Relaxed structures: Bi2CoAlO6

One point defect at a time was put into Bi2CoAlO6: O vacancy (next to 2 Al); O vacancy (next to 1 Al). The perfect cell has 30 atoms. Its lattice was held, and the atoms relaxed.

A neutral O vacancy (next to 2 Al) in Bi2CoAlO6 (Pmm2), 30-atom cell, spin-polarized, not the ground state, relaxed in rev-vdW-DF2 (VASP):
29
Lattice="3.6821 0 4.6869 0 7.3802 0 -7.3641 0 4.6869" pbc="T T T"
O -0.029 3.72 1.11
O -1.914 5.692 1.414
O -1.029 1.324 1.622
O 1.197 5.978 1.564
Co -1.72 3.735 1.974
Al -2.09 7.365 2.03
O -5.478 7.109 3.687
O -2.003 0.023 3.805
O 1.835 0.32 3.765
O 1.768 3.457 3.782
O -1.844 3.574 3.828
O -5.561 4.003 3.787
Bi -0.225 1.743 4.378
Bi 3.476 1.924 4.439
Bi -3.477 5.616 4.515
Bi -3.746 2.063 4.595
Bi 0.199 5.27 4.583
O -5.519 1.674 5.93
O 0.137 3.458 5.922
O -1.592 5.57 5.903
O -3.814 3.872 5.973
O -0.051 0.309 6.121
O -2.118 1.772 6.055
O -3.643 7.048 6.224
Co -5.664 3.646 6.603
Co -1.805 3.693 6.642
Al -1.817 7.343 6.591
Al -5.325 0.073 6.711
Bi -3.402 5.561 9.065

A neutral O vacancy (next to 1 Al) in Bi2CoAlO6 (Pmm2), 30-atom cell, spin-polarized, not the ground state, relaxed in rev-vdW-DF2 (VASP):
29
Lattice="3.6821 0 4.6869 0 7.3802 0 -7.3641 0 4.6869" pbc="T T T"
O -1.861 1.725 1.294
O -0.049 3.69 1.334
O -1.861 5.655 1.294
O 0.019 0 1.362
Al -1.788 0 1.98
Co -1.86 3.69 2.069
O -1.816 0 3.758
O 1.949 3.69 3.822
O -5.499 0 3.854
O -5.802 3.69 3.875
O -1.764 3.69 3.921
Bi -3.541 1.898 4.596
Bi -3.541 5.482 4.596
Bi -0.067 1.875 4.709
Bi -0.067 5.505 4.709
Al -5.543 0 5.78
O -5.509 1.821 5.907
O -3.648 3.69 5.92
O -5.509 5.559 5.907
O -3.684 0 6.047
O 0.002 3.69 6.022
O -1.843 1.765 6.099
O -1.843 5.615 6.099
O -0.019 0 6.153
Al -1.843 0 6.731
Co -5.499 3.69 6.678
Co -1.854 3.69 6.775
Bi -3.731 2.018 9.266
Bi -3.731 5.362 9.266
